Relaxed structures: Ti2Co3Al2

Films of Ti2Co3Al2 with (11-20) faces were cut to different thicknesses. Each has the bulk's composition, and bare surfaces. The in-plane lattice was held at the bulk's, and all atoms relaxed.

The (11-20) surface of Ti2Co3Al2 (R3m), 4.1 Å film, spin-polarized, relaxed in r2SCAN (doubtful):
21
Lattice="14.2903 0.045 0 -0.5527 4.7691 0 0 0 15.7656" pbc="T T F"
Ti -0.213 2.26 6.43
Ti 10.626 0.423 6.473
Al 7.674 1.94 6.478
Al 3.422 4.399 6.526
Co 11.877 3.619 6.739
Co 1.918 0.896 6.779
Co 5.654 3.321 6.762
Co 5.924 0.79 7.883
Co 12.276 1.372 7.883
Al 3.806 2.081 7.883
Ti 9.877 2.686 7.883
Co 1.534 3.159 7.883
Al 7.701 4.438 7.883
Ti -0.501 4.623 7.883
Co 1.918 0.896 8.987
Co 5.654 3.321 9.003
Co 11.877 3.619 9.026
Al 3.422 4.399 9.24
Ti 10.626 0.423 9.292
Al 7.674 1.94 9.287
Ti -0.213 2.26 9.335

The (11-20) surface of Ti2Co3Al2 (R3m), 4.1 Å film, spin-polarized, relaxed in PBEsol:
21
Lattice="13.8923 0.0043 0 -0.5508 4.7531 0 0 0 15.7656" pbc="T T F"
Ti 10.504 0.336 6.404
Ti -0.194 2.236 6.39
Al 7.39 1.922 6.481
Al 3.254 4.366 6.517
Co 1.746 0.912 6.738
Co 11.503 3.577 6.72
Co 5.475 3.357 6.799
Co 5.709 0.782 7.883
Co 12.012 1.33 7.883
Al 3.669 2.033 7.883
Ti 9.684 2.593 7.883
Co 1.469 3.125 7.883
Al 7.546 4.446 7.883
Ti -0.472 4.604 7.883
Co 1.746 0.912 9.028
Co 5.475 3.357 8.967
Co 11.503 3.577 9.045
Al 3.254 4.366 9.249
Al 7.39 1.922 9.284
Ti 10.504 0.336 9.362
Ti -0.194 2.236 9.376

The (11-20) surface of Ti2Co3Al2 (R3m), 5.5 Å film, spin-polarized, relaxed in r2SCAN (doubtful):
28
Lattice="14.2903 0.045 0 -0.5527 4.7691 0 0 0 17.1484" pbc="T T F"
Ti -0.136 1.789 6.313
Ti 10.067 4.315 6.399
Al 3.955 0.266 6.543
Al 7.709 2.537 6.568
Co 5.562 3.805 6.898
Co 12.076 2.996 7.089
Co 1.529 3.396 7.082
Co 12.241 0.685 7.655
Co 1.924 1.047 7.683
Al 8.025 0.157 7.788
Co 5.855 1.408 7.821
Al 3.706 2.635 7.861
Ti 10.077 1.966 7.983
Ti -0.441 4.267 8.041
Ti -0.165 1.882 9.107
Ti 9.801 4.351 9.166
Al 3.982 0.251 9.288
Co 5.578 3.793 9.327
Al 7.749 2.542 9.36
Co 11.964 3.07 9.493
Co 1.648 3.431 9.465
Co 12.353 0.611 10.06
Co 1.806 1.011 10.067
Co 5.838 1.42 10.25
Al 7.985 0.152 10.581
Al 3.679 2.65 10.606
Ti 10.343 1.931 10.75
Ti -0.412 4.174 10.836

The (11-20) surface of Ti2Co3Al2 (R3m), 5.5 Å film, spin-polarized, relaxed in PBEsol:
28
Lattice="13.8923 0.0043 0 -0.5508 4.7531 0 0 0 17.1484" pbc="T T F"
Ti 0.043 2.204 6.289
Ti 9.911 4.277 6.345
Al 3.322 4.724 6.475
Al 7.44 2.433 6.553
Co 1.695 1.031 7.083
Co 11.656 3.106 7.125
Co 5.378 3.601 7.096
Co 11.901 0.862 7.531
Co 1.518 3.458 7.654
Al 7.812 0.063 7.766
Co 5.681 1.19 7.77
Al 3.581 2.295 7.901
Ti 9.844 1.911 8.031
Ti 13.332 4.523 8.009
Ti 13.608 2.147 9.14
Ti 9.569 4.288 9.117
Al 3.306 4.671 9.247
Al 7.536 2.439 9.383
Co 5.406 3.567 9.378
Co 1.794 1.081 9.494
Co 11.625 3.239 9.617
Co 11.931 0.729 10.023
Co 5.653 1.224 10.052
Co 1.419 3.408 10.065
Al 7.716 0.057 10.595
Al 3.597 2.348 10.673
Ti 10.187 1.9 10.804
Ti -0.232 4.581 10.859

The (11-20) surface of Ti2Co3Al2 (R3m), 6.9 Å film, spin-polarized, relaxed in r2SCAN (doubtful):
35
Lattice="14.2903 0.045 0 -0.5527 4.7691 0 0 0 18.5312" pbc="T T F"
Ti 10.588 0.441 6.226
Ti 0.154 2.181 6.285
Al 7.552 2.091 6.464
Al 3.362 4.501 6.539
Co 11.606 3.629 6.748
Co 5.61 3.498 7.012
Co 1.812 0.827 7.055
Co 12.413 1.497 7.297
Al 3.775 2.12 7.834
Ti 9.866 2.533 7.831
Al 7.814 4.597 7.841
Co 5.908 0.915 7.862
Ti 13.514 4.43 7.851
Co 1.563 3.237 8.008
Ti 11.309 0.284 9.266
Co 1.926 0.788 9.266
Ti 14.054 1.978 9.266
Al 7.58 2.071 9.266
Co 11.828 2.929 9.266
Co 5.683 3.463 9.266
Al 3.543 4.53 9.266
Co 1.563 3.237 10.523
Co 5.908 0.915 10.669
Al 3.775 2.12 10.697
Ti 9.866 2.533 10.7
Ti 13.514 4.43 10.68
Al 7.814 4.597 10.69
Co 12.413 1.497 11.235
Co 1.812 0.827 11.477
Co 5.61 3.498 11.519
Co 11.606 3.629 11.783
Al 3.362 4.501 11.992
Al 7.552 2.091 12.067
Ti 0.154 2.181 12.247
Ti 10.588 0.441 12.305

The (11-20) surface of Ti2Co3Al2 (R3m), 6.9 Å film, spin-polarized, relaxed in PBEsol:
35
Lattice="13.8923 0.0043 0 -0.5508 4.7531 0 0 0 18.5312" pbc="T T F"
Ti 10.37 0.316 6.244
Ti 0.17 2.208 6.285
Al 7.267 1.994 6.403
Al 3.281 4.454 6.505
Co 11.303 3.594 6.93
Co 1.74 0.884 6.992
Co 5.451 3.417 7.003
Co 12.037 1.406 7.351
Ti 9.559 2.446 7.799
Al 7.562 4.538 7.825
Ti 13.239 4.477 7.835
Co 5.7 0.864 7.856
Al 3.666 2.11 7.853
Co 1.524 3.248 7.964
Ti 10.935 0.228 9.266
Co 1.839 0.876 9.266
Al 7.286 2.026 9.266
Ti -0.202 2.057 9.266
Co 11.505 2.863 9.266
Co 5.517 3.537 9.266
Al 3.362 4.504 9.266
Co 1.524 3.248 10.567
Co 5.7 0.864 10.675
Al 3.666 2.11 10.678
Ti 9.559 2.446 10.732
Al 7.562 4.538 10.706
Ti 13.239 4.477 10.696
Co 12.037 1.406 11.18
Co 1.74 0.884 11.539
Co 5.451 3.417 11.528
Co 11.303 3.594 11.601
Al 3.281 4.454 12.027
Al 7.267 1.994 12.128
Ti 0.17 2.208 12.246
Ti 10.37 0.316 12.287
